Relaxed structures: TaW4Mo

One point defect at a time was put into TaW4Mo: W-on-Mo antisite; W-on-Ta antisite; W vacancy (next to 3 Mo and 5 W). The perfect cell has 24 atoms. Its lattice was held, and the atoms relaxed.

A neutral W-on-Mo antisite in TaW4Mo (P21/m), 24-atom cell, relaxed in r2SCAN:
24
Lattice="-5.5243 -4.4973 -0.0016 5.5243 -4.4973 0.0016 -0.0046 4.4973 7.7994" pbc="T T T"
Ta 0.918 -5.622 0.646
Ta 0.931 -1.124 0.644
Mo -1.842 -5.622 0.67
W -1.843 -1.124 0.673
W -2.762 -3.374 1.955
W 0.006 -3.37 1.995
W 2.762 -3.372 1.957
W 0.006 1.122 1.995
W -0.919 -5.622 3.249
W -0.917 -1.124 3.25
W -3.675 -1.124 3.268
W 1.851 -1.124 3.272
W -1.855 -3.373 4.528
W 3.669 -3.373 4.53
W 0.915 -3.373 4.551
W 0.915 1.125 4.551
W -0.015 -5.622 5.807
W -2.768 -1.124 5.842
W -0.013 -1.124 5.802
W 2.756 -1.124 5.846
Mo 1.84 -3.371 7.129
Mo 1.84 1.122 7.129
Ta -0.927 -3.368 7.152
Ta -0.927 1.12 7.152

A neutral W-on-Mo antisite in TaW4Mo (P21/m), 24-atom cell, relaxed in PBEsol:
24
Lattice="-5.4954 -4.4694 0 5.4954 -4.4694 0 -0.0069 4.4694 7.7642" pbc="T T T"
Ta 0.914 -5.587 0.643
Ta 0.927 -1.117 0.641
Mo -1.832 -5.587 0.665
W -1.833 -1.117 0.668
W -2.747 -3.353 1.947
W 2.749 -3.351 1.947
W 0.006 -3.35 1.981
W 0.006 1.115 1.981
W -0.916 -5.587 3.235
W -0.914 -1.117 3.236
W -3.657 -1.117 3.252
W 1.84 -1.117 3.254
W -1.847 -3.352 4.511
W 0.909 -3.352 4.53
W 3.649 -3.352 4.511
W 0.909 1.118 4.53
W -0.015 -5.587 5.785
W -2.757 -1.117 5.817
W -0.014 -1.117 5.781
W 2.738 -1.117 5.819
Mo 1.828 -3.35 7.098
Ta -0.926 -3.347 7.119
Ta -0.926 1.112 7.119
Mo 1.828 1.115 7.098

A neutral W-on-Ta antisite in TaW4Mo (P21/m), 24-atom cell, relaxed in r2SCAN:
24
Lattice="-5.5243 -4.4973 -0.0016 5.5243 -4.4973 0.0016 -0.0046 4.4973 7.7994" pbc="T T T"
Ta 0.926 -1.124 0.644
Mo -1.829 -5.622 0.668
W 0.923 -5.622 0.651
Mo -1.854 -1.124 0.673
W -5.512 -3.359 1.984
W -2.759 -3.374 1.953
W 0.012 -3.387 1.985
W 2.765 -3.372 1.955
W -0.92 -5.622 3.248
W -0.921 -1.124 3.246
W -3.68 -1.124 3.251
W 1.848 -1.124 3.269
W -1.856 -3.368 4.528
W 0.914 -3.373 4.55
W 3.669 -3.378 4.53
W 0.914 1.125 4.55
W -0.01 -5.622 5.804
W -2.765 -1.124 5.843
W -0.006 -1.124 5.824
W 2.754 -1.124 5.846
Mo 1.834 -3.36 7.14
Mo 1.834 1.111 7.14
Ta -0.93 -3.374 7.155
Ta -0.93 1.126 7.155

A neutral W-on-Ta antisite in TaW4Mo (P21/m), 24-atom cell, relaxed in PBEsol:
24
Lattice="-5.4954 -4.4694 0 5.4954 -4.4694 0 -0.0069 4.4694 7.7642" pbc="T T T"
W 0.92 -5.587 0.648
Ta 0.923 -1.117 0.642
Mo -1.821 -5.587 0.663
Mo -1.843 -1.117 0.668
W -2.744 -3.352 1.944
W 2.751 -3.352 1.944
W 0.011 -3.365 1.972
W -5.485 -3.339 1.972
W -0.917 -5.587 3.233
W -3.661 -1.117 3.236
W -0.917 -1.117 3.232
W 1.837 -1.117 3.251
W 0.908 -3.352 4.529
W 3.648 -3.357 4.511
W -1.847 -3.347 4.511
W 0.908 1.117 4.529
W -0.012 -5.587 5.783
W -2.754 -1.117 5.818
W -0.008 -1.117 5.801
W 2.737 -1.117 5.82
Ta -0.928 -3.353 7.123
Mo 1.823 -3.34 7.109
Ta -0.928 1.118 7.123
Mo 1.823 1.105 7.109

A neutral W vacancy (next to 3 Mo and 5 W) in TaW4Mo (P21/m), 24-atom cell, relaxed in r2SCAN:
23
Lattice="-5.5243 -4.4973 -0.0016 5.5243 -4.4973 0.0016 -0.0046 4.4973 7.7994" pbc="T T T"
Ta 0.922 -5.622 0.635
Ta 0.925 -1.124 0.638
Mo -1.835 -5.622 0.679
Mo -1.849 -1.124 0.673
W -2.759 -3.372 1.953
W 0.017 -3.375 1.995
W 2.765 -3.374 1.955
W 0.017 1.126 1.995
W -0.919 -5.622 3.254
W -3.664 -1.124 3.319
W -0.916 -1.124 3.258
W 1.848 -1.124 3.273
W -1.865 -3.359 4.528
W 3.66 -3.387 4.529
W 0.919 -3.381 4.563
W 0.919 1.132 4.563
W 0.008 -5.622 5.797
W -0.045 -1.124 5.793
W 2.752 -1.124 5.838
Ta -0.933 -3.37 7.144
Mo 1.837 -3.378 7.112
Ta -0.933 1.122 7.144
Mo 1.837 1.129 7.112

A neutral W vacancy (next to 3 Mo and 5 W) in TaW4Mo (P21/m), 24-atom cell, relaxed in PBEsol:
23
Lattice="-5.4954 -4.4694 0 5.4954 -4.4694 0 -0.0069 4.4694 7.7642" pbc="T T T"
Ta 0.92 -5.587 0.634
Ta 0.926 -1.117 0.632
Mo -1.824 -5.587 0.676
Mo -1.837 -1.117 0.666
W -2.745 -3.351 1.944
W 2.751 -3.353 1.944
W 0.016 -3.351 1.981
W 0.016 1.117 1.981
W -0.917 -5.587 3.242
W -0.915 -1.117 3.241
W -3.648 -1.117 3.298
W 1.836 -1.117 3.254
W 0.913 -3.359 4.541
W 3.64 -3.368 4.513
W -1.856 -3.336 4.513
W 0.913 1.124 4.541
W 0.01 -5.587 5.778
W -0.044 -1.117 5.771
W 2.735 -1.117 5.812
Mo 1.824 -3.356 7.083
Ta -0.933 -3.347 7.111
Ta -0.933 1.113 7.111
Mo 1.824 1.121 7.083
